Relaxed structures: Ca2Rh6B

One point defect at a time was put into Ca2Rh6B: B vacancy; Rh-on-Ca antisite; Rh vacancy. The perfect cell has 36 atoms. Its lattice was held, and the atoms relaxed.

A neutral B vacancy in Ca2Rh6B (Fm-3m), 36-atom cell, relaxed in r2SCAN:
{"group": "Pm-3m", "cell": {"a": 8.137}, "sites": [["B", "3c", 0, 0.5, 0.5], ["Ca", "8g", 0.2497, 0.2497, 0.2497], ["Rh", "6e", 0, 0, 0.2449], ["Rh", "6f", 0.2586, 0.5, 0.5], ["Rh", "12h", 0, 0.2391, 0.5]]}

A neutral B vacancy in Ca2Rh6B (Fm-3m), 36-atom cell, relaxed in PBEsol:
{"group": "Pm-3m", "cell": {"a": 8.081}, "sites": [["B", "3c", 0, 0.5, 0.5], ["Ca", "8g", 0.2498, 0.2498, 0.2498], ["Rh", "6e", 0, 0, 0.2448], ["Rh", "6f", 0.2593, 0.5, 0.5], ["Rh", "12h", 0, 0.2384, 0.5]]}

A neutral Rh-on-Ca antisite in Ca2Rh6B (Fm-3m), 36-atom cell, relaxed in r2SCAN:
{"group": "P-43m", "cell": {"a": 8.137}, "sites": [["B", "4e", 0.244, 0.244, 0.756], ["Ca", "1a", 0, 0, 0], ["Ca", "3c", 0, 0.5, 0.5], ["Ca", "3d", 0, 0, 0.5], ["Rh", "1b", 0.5, 0.5, 0.5], ["Rh", "12i", 0.0125, 0.2519, 0.2519], ["Rh", "12i", 0.2615, 0.2615, 0.4951]]}

A neutral Rh-on-Ca antisite in Ca2Rh6B (Fm-3m), 36-atom cell, relaxed in PBEsol:
{"group": "P-43m", "cell": {"a": 8.081}, "sites": [["B", "4e", 0.2443, 0.2443, 0.7557], ["Ca", "1a", 0, 0, 0], ["Ca", "3c", 0, 0.5, 0.5], ["Ca", "3d", 0, 0, 0.5], ["Rh", "1b", 0.5, 0.5, 0.5], ["Rh", "12i", 0.013, 0.2519, 0.2519], ["Rh", "12i", 0.2613, 0.2613, 0.4945]]}

A neutral Rh vacancy in Ca2Rh6B (Fm-3m), 36-atom cell, relaxed in r2SCAN:
{"group": "P4mm", "cell": {"a": 8.137, "c": 8.137}, "sites": [["B", "1a", 0, 0, 0.9985], ["B", "1b", 0.5, 0.5, 0.0002], ["B", "2c", 0, 0.5, 0.505], ["Ca", "4d", 0.2437, 0.2437, 0.2494], ["Ca", "4d", 0.2658, 0.2658, 0.7487], ["Rh", "1a", 0, 0, 0.2592], ["Rh", "1a", 0, 0, 0.7414], ["Rh", "1b", 0.5, 0.5, 0.2558], ["Rh", "2c", 0, 0.5, 0.2444], ["Rh", "2c", 0, 0.5, 0.762], ["Rh", "4e", 0, 0.2404, 0.5082], ["Rh", "4e", 0, 0.2585, 0.9942], ["Rh", "4f", 0.2425, 0.5, 0.01], ["Rh", "4f", 0.2585, 0.5, 0.4848]]}

A neutral Rh vacancy in Ca2Rh6B (Fm-3m), 36-atom cell, relaxed in PBEsol:
{"group": "P4mm", "cell": {"a": 8.081, "c": 8.081}, "sites": [["B", "1a", 0, 0, 0], ["B", "1b", 0.5, 0.5, 0.9979], ["B", "2c", 0, 0.5, 0.5047], ["Ca", "4d", 0.2433, 0.2433, 0.2495], ["Ca", "4d", 0.2668, 0.2668, 0.7485], ["Rh", "1a", 0, 0, 0.261], ["Rh", "1a", 0, 0, 0.742], ["Rh", "1b", 0.5, 0.5, 0.2544], ["Rh", "2c", 0, 0.5, 0.2438], ["Rh", "2c", 0, 0.5, 0.7626], ["Rh", "4e", 0, 0.24, 0.5092], ["Rh", "4e", 0, 0.2592, 0.9939], ["Rh", "4f", 0.2415, 0.5, 0.0104], ["Rh", "4f", 0.2591, 0.5, 0.4839]]}
